Relaxed structures: TiSe

Biaxial strain was applied to TiSe in the (0001) plane. Positive strain is tensile. The atoms and the rest of the lattice relaxed, so that the only stress is the imposed one.

TiSe (P63/mmc), -2.4% biaxial strain in the (0001) plane, relaxed in PBEsol:
{"group": "P6_3/mmc", "cell": {"a": 3.277, "c": 6.869}, "sites": [["Se", "2c", "1/3", "2/3", 0.25], ["Ti", "2a", 0, 0, 0]]}

TiSe (P63/mmc), -1.2% biaxial strain in the (0001) plane, relaxed in PBEsol:
{"group": "P6_3/mmc", "cell": {"a": 3.317, "c": 6.813}, "sites": [["Se", "2c", "1/3", "2/3", 0.25], ["Ti", "2a", 0, 0, 0]]}

TiSe (P63/mmc), +1.2% biaxial strain in the (0001) plane, relaxed in PBEsol:
{"group": "P6_3/mmc", "cell": {"a": 3.398, "c": 6.695}, "sites": [["Se", "2c", "1/3", "2/3", 0.25], ["Ti", "2a", 0, 0, 0]]}

TiSe (P63/mmc), +2.4% biaxial strain in the (0001) plane, relaxed in PBEsol:
{"group": "P6_3/mmc", "cell": {"a": 3.438, "c": 6.635}, "sites": [["Se", "2c", "1/3", "2/3", 0.25], ["Ti", "2a", 0, 0, 0]]}

TiSe (P63/mmc), +2.4% biaxial strain in the (0001) plane, other dimensions held, relaxed in PBEsol:
{"group": "P6_3/mmc", "cell": {"a": 3.438, "c": 6.754}, "sites": [["Se", "2c", "1/3", "2/3", 0.25], ["Ti", "2a", 0, 0, 0]]}
